Relaxed structures: LaPtGe3

Films of LaPtGe3 were cut with (100) or (110) faces. Each has the bulk's composition, and bare surfaces. Indices refer to the conventional cell of the ordered crystal (P2/m). The in-plane lattice was held at the bulk's, and all atoms relaxed.

The (110) surface of LaPtGe3 (P2/m), 12.0 Å film, relaxed in r2SCAN:
40
Lattice="11.4251 -0.0166 0 -0.8031 6.0702 0 0 0 24.4611" pbc="T T F"
Ge 5.905 2.319 6.816
La 6.79 5.392 6.781
Pt 8.307 2.479 6.88
Ge 10.136 0.945 7.478
Ge 9.65 4.444 7.555
Ge 0.655 4.349 7.96
Ge 0.958 1.779 8.065
Ge 5.127 0.574 8.417
Pt 2.732 0.215 8.747
La 3.57 3.414 8.714
Pt 8.513 5.672 9.591
La 7.651 2.452 9.688
Ge 6.075 5.373 9.876
Ge 10.532 1.485 10.643
Ge 10.172 4.146 10.626
Ge 1.107 4.864 10.732
Ge 1.571 1.404 10.774
Ge 5.192 3.669 11.538
La 4.467 0.482 11.729
Pt 2.756 3.34 11.779
Pt 9.454 2.726 12.682
La 7.744 5.584 12.732
Ge 7.018 2.397 12.923
Ge 11.104 1.202 13.729
Ge 10.639 4.662 13.687
Ge 2.039 1.92 13.835
Ge 1.678 4.581 13.818
Ge 6.136 0.693 14.585
La 4.56 3.614 14.773
Pt 3.697 0.394 14.87
La 8.641 2.652 15.747
Pt 9.478 5.851 15.714
Ge 7.084 5.492 16.044
Ge -0.172 4.304 16.396
Ge 0.13 1.734 16.502
Ge 2.561 1.622 16.906
Ge 2.074 5.121 16.983
Pt 3.904 3.587 17.581
Ge 6.306 3.748 17.645
La 5.421 0.674 17.68

The (110) surface of LaPtGe3 (P2/m), 12.0 Å film, relaxed in PBEsol:
40
Lattice="11.3888 0 0 -0.7918 6.0081 0 0 0 24.4611" pbc="T T F"
La 6.759 5.397 6.844
Ge 5.855 2.409 6.882
Pt 8.256 2.486 6.907
Ge 10.098 0.99 7.511
Ge 9.615 4.422 7.584
Ge 0.663 4.351 8.008
Ge 0.947 1.801 8.154
Ge 5.113 0.633 8.473
Pt 2.736 0.256 8.821
La 3.559 3.424 8.788
Pt 8.459 5.643 9.591
La 7.616 2.456 9.715
Ge 6.039 5.346 9.888
Ge 10.507 1.471 10.643
Ge 10.138 4.155 10.619
Ge 1.125 4.808 10.776
Ge 1.582 1.396 10.855
Ge 5.201 3.647 11.554
La 4.472 0.491 11.744
Pt 2.783 3.32 11.835
Pt 9.398 2.703 12.626
La 7.709 5.532 12.718
Ge 6.98 2.376 12.907
Ge 10.598 4.627 13.606
Ge 11.055 1.215 13.685
Ge 2.043 1.868 13.842
Ge 1.674 4.552 13.818
Ge 6.142 0.676 14.574
La 4.565 3.567 14.746
Pt 3.721 0.38 14.87
Pt 9.445 5.767 15.64
La 8.621 2.598 15.674
Ge 7.068 5.39 15.988
Ge -0.155 4.221 16.307
Ge 0.128 1.672 16.453
Ge 2.566 1.6 16.877
Ge 2.082 5.033 16.95
La 5.422 0.626 17.617
Pt 3.924 3.537 17.555
Ge 6.325 3.614 17.579
